Computed properties of Ca2BiCl (R-3m)

This crystal was built from Ca2BiI (R-3m) by replacing I by Cl.

The geometry is from HSE06 (our DFT code, 420 eV cutoff) under symmetry constraints. Single-point runs followed with the hybrid HISS+SOC (our DFT code). Values from r2SCAN (our DFT code) follow a separate relaxation.

Computing times, on virtual CPUs of a shared Intel Xeon server
Method | k-points | One run
HSE06 (our DFT code) | 8×8×8 | 1.8 min on 6 CPUs
HSE06 (VASP) | 4×4×4 | not given
r2SCAN (our DFT code) | 8×8×8 | 2.3 min on 1 CPU
MS0 (VASP) | 8×8×8 | not given
HISS+SOC (our DFT code) | 5×5×5 | 5.2 min on 4 CPUs
RPA@r2SCAN (VASP) | n/a | not given
One run is the wall time to compute the 4-atom cell from scratch, at fixed geometry with those k-points, plus any analysis of its bands, orbitals and charges, which differs between methods. Semilocal runs correct the energies, forces and stresses of HSE06 (VASP) for a coarse k-mesh, and a single run's time leaves them out. The RPA's time for a cell covers about twenty starts of its program, on the primitive cell and several k-meshes, which count as one run.

A machine-learned potential finds that this structure, once disturbed, distorts and gains at least 80 meV per atom. HISS is a doubly range-separated hybrid on PBE, with exact exchange only at middle range.

The crystal is trigonal (R-3m). Its primitive cell in POSCAR format:
Ca2BiCl
1.0
-4.6015 0 0
2.3008 -3.985 0
2.3008 1.3283 6.8805
Ca Cl Bi
2 1 1
Direct
0.5105 0.2553 0.7658
0.4895 0.7447 0.2342
0 0.5 0.5
0 0 0

Property | HSE06 | r2SCAN | HISS+SOC
Band gap (eV) | 1.05 | 0.91 | 0.60
Formation energy (eV/atom) | −1.469 | −1.584 | n/a
Volume per atom (Å³) | 31.54 | 31.01 | n/a
Harmonic-mean electron mass (m_e) | n/a | 0.264 | n/a
Harmonic-mean hole mass (m_e) | n/a | 0.41 | n/a

In HSE06 the gap is direct; the valence edge is mainly Bi p and Ca d; the conduction edge is mainly Cl s, Ca s and Bi s. Local-orbital optB88-vdW in the program CP2K disagrees on the harmonic-mean electron mass, giving 0.150 m_e.

At 0 K, PBEsol in the program VASP finds no imaginary vibration at the zone centre, though the machine-learned potential PET-MAD-S 1.6 finds it unstable, with imaginary vibration in a supercell of 32 atoms (down to 39i cm⁻¹). The RPA's numerical error is about 5 meV per atom in a crystal with a clear gap and 15 in one without, or at times three times that, so it doesn't resolve smaller differences. In RPA@r2SCAN (VASP), at the HSE06 geometry, this crystal's formation energy from the elements is −1.498 eV/atom.